Computed properties of Mo3ZrCN3 (R3m)

This crystal was derived from Hf3ZrCN3 (R3m; itself made from Hf4CN3 by substitution) by replacing Hf by Mo.

Method
Structure relaxed by PBEsol in the program VASP. Relaxed separately: the machine-learned potential PET-OMat-S.

Computing times, on virtual CPUs of a shared server
Method | k-points | One run
PBEsol (VASP) | 13×13×13 | 3.2 min on 4 CPUs
PET-OMat-S | n/a | under 1 s on 1 CPU
One run is the wall time to compute the 8-atom cell from scratch, at fixed geometry with those k-points, plus any analysis of its bands, orbitals and charges, which differs between methods.

A machine-learned potential finds that this structure, once disturbed, distorts and gains at least 38 meV per atom. The density of states is a broadened average over interpolated bands, and can be 20% or more from the value at the Fermi level itself. The formation energy's elemental references include diamond-cubic C.

Properties
Property | Method and value
Formation energy (eV/atom) | PBEsol gives −0.606, PET-OMat-S gives −0.530
Volume per atom (Å³) | PBEsol gives 10.57, PET-OMat-S gives 10.81
Bulk modulus (GPa) | PET-OMat-S gives 258
Density of states at E_F (states/eV per atom) | PBEsol gives 0.57

It has no band gap in PBEsol, and the states at the Fermi level are mainly Mo d.

Stability
At 0 K, PET-OMat-S finds it unstable, with imaginary vibration in a supercell of 32 atoms (down to 195i cm⁻¹).

Structure
data_Mo3ZrCN3
_symmetry_space_group_name_H-M 'R3m'
_symmetry_Int_Tables_number 160
_cell_length_a 3.156
_cell_length_b 3.156
_cell_length_c 29.412
_cell_angle_alpha 90
_cell_angle_beta 90
_cell_angle_gamma 120
loop_
_atom_site_label
_atom_site_fract_x
_atom_site_fract_y
_atom_site_fract_z
C1 0 0 0.9996
N1 0 0 0.2529
N2 0 0 0.5029
N3 0 0 0.7492
Zr1 0 0 0.1268
Mo1 0 0 0.8727
Mo2 0 0 0.3667
Mo3 0 0 0.6293